Magnetic moments of LaPdNiGe2 (P4/nmm)

The starting structure is that of LaPdRhGe2 (P4/nmm), with Rh replaced by Ni.

Method
VASP relaxed the atoms and the lattice in PBE, with PBE PAW potentials (Ni_pv, Ge_d, Pd, La), a 520 eV cutoff, Gaussian smearing of 0.1 eV and 6×6×3 k-points along the computed cell's own vectors. The spins are collinear and spin–orbit coupling is left out, so no moment has an orbital part. An atom's moment is the part within a sphere round it, so the atoms' moments needn't add up to the cell's.

Computing times, on virtual CPUs of a shared server
Method | k-points | Work | Runs | Total CPU time
PBE (VASP) | 6×6×3 | 1 cell of 10 atoms, relaxed | 6 | 2.9 h
A total includes any relaxation, mostly from another method's geometry, and further runs for band edges, spin states, other properties or references, whose cells and meshes can differ.

The PBE formation energy is against the pure elements, each relaxed by the same method, and has no fitted corrections. In a test on known compounds, such values lay typically 0.05 eV per atom from measured enthalpies, and over 0.18 in one case of ten. It doesn't show whether the crystal is stable against other compounds.

Structure
The crystal is tetragonal (P4/nmm). Its 10-atom cell in JSON:
{"lattice_angstrom": [[4.2941, 0.0, 0.0], [0.0, 4.2941, 0.0], [0.0, 0.0, 10.1583]], "species": ["Ni", "Ni", "Ge", "Ge", "Ge", "Ge", "Pd", "Pd", "La", "La"], "fractional": [[0.0, 0.0, 0.0], [0.5, 0.5, 0.0], [0.0, 0.0, 0.5], [0.5, 0.5, 0.5], [0.0, 0.5, 0.8881], [0.5, 0.0, 0.1119], [0.0, 0.5, 0.6381], [0.5, 0.0, 0.3619], [0.0, 0.5, 0.2397], [0.5, 0.0, 0.7603]]}

Spin moments in μB, in the same order of atoms:
PBE: 0.00 0.00 0.00 0.00 0.00 0.00 0.00 0.00 0.00 0.00

Results
Net spin moment of the 10-atom cell: PBE gives 0.00 μB
Formation energy: PBE gives −0.750 eV/atom
Volume: PBE gives 18.73 Å³ per atom

In PBE the state given has no atom with a moment of 0.1 μB or more, and no gap or one of under 0.1 eV. Its spins started with sizes of 1.5 μB on Ni. The crystal was first relaxed from a start with parallel spins, and two other patterns of signs were then tried at that geometry. Both ended with much the same moments as the first. An order that wasn't tried may lie lower. The relaxation kept the symmetry of the atoms and their starting spins. Any distortions of under 0.02 Å were then averaged out.